Computed properties of ScIrCoGe (F-43m)

This crystal was modelled from ScIrCoSn (F-43m) by replacing Sn by Ge.

Structure relaxed by r2SCAN in the program VASP. Also run on that structure: WC (Quantum ESPRESSO). Relaxed separately: PBEsol (VASP) and the machine-learned potential PET-OMat-S.

Computing times, on virtual CPUs of a shared Intel Xeon server
Method | k-points | One run
r2SCAN (VASP) | 11×11×11 | not given
r2SCAN (GPAW) | 11×11×11 | 4.5 min on 4 CPUs
PBEsol (VASP) | 11×11×11 | not given
WC (Quantum ESPRESSO) | 11×11×11 | not given
v2-sregTM (VASP) | 11×11×11 | not given
r2SCAN+rVV10 (VASP) | 11×11×11 | not given
HSE06 (VASP) | 10×10×10 | not given
PET-OMat-S | n/a | under 1 s on 1 CPU
PBEsol+DMFT (w2dynamics) | 18×18×18 | not given
One run is the wall time to compute the 4-atom cell from scratch, at fixed geometry with those k-points, plus any analysis of its bands, orbitals and charges, which differs between methods. HSE06 (VASP) takes its exact exchange from every second k-point along each axis. DMFT's k-points and times are for primitive cells, which can have fewer atoms, and one run covers its bands and all the iterations of its loop.

r2SCAN tends to overstate a metal's moments. The Fermi velocity is from interpolated bands, which at times puts it 10 to 20% too low. The density of states is a broadened average over interpolated bands, and can be 20% or more from the value at the Fermi level itself. Bulk ScIrCoGe was computed with parallel spins. At its relaxed geometry under PBEsol, the lower of two antiparallel starts ends within 15 meV per magnetic atom, so the true order is left open. That test may not hold for r2SCAN, which finds much larger moments.

The crystal is cubic (F-43m). Its primitive cell in POSCAR format:
ScIrCoGe
1.0
0 3.0676 3.0676
3.0676 0 3.0676
3.0676 3.0676 0
Sc Co Ge Ir
1 1 1 1
Direct
0 0 0
0.75 0.75 0.75
0.5 0.5 0.5
0.25 0.25 0.25

Property | r2SCAN | PBEsol | PET-OMat-S | WC
Formation energy (eV/atom) | −0.608 | −0.576 | −0.552 | n/a
Spin moment per atom (μB) | 0.26 | 0.25 | n/a | 0.25
Volume per atom (Å³) | 14.43 | 14.03 | 14.62 | n/a
Bulk modulus (GPa) | 174 | 190 | 166 | n/a
Density of states at E_F (states/eV per atom) | 0.30 | 0.33 | n/a | 0.34
Shear modulus (GPa) | 64 | 62 | 48 | n/a
Debye temperature from elasticity (K) | 337 | 330 | 294 | n/a
Highest phonon at Γ (cm⁻¹) | n/a | 288 | 276 | n/a
Mean Fermi velocity (10⁵ m/s) | 5.2 | 4.4 | n/a | 4.3

It has no band gap in r2SCAN. It has none in HSE06 either. Dynamical mean-field theory (PBEsol+DMFT in w2dynamics; U = 7.3 eV and J = 0.88 eV on Co d) describes the paramagnet at 600 K. Such results depend on U and J. The paramagnet is a metal whose quasiparticles are damped, so its mass enhancement is rough. It has a mass enhancement of 2.6 and unscreened d moments of up to 0.8 μB.

At 0 K, PBEsol finds no imaginary vibration at the zone centre.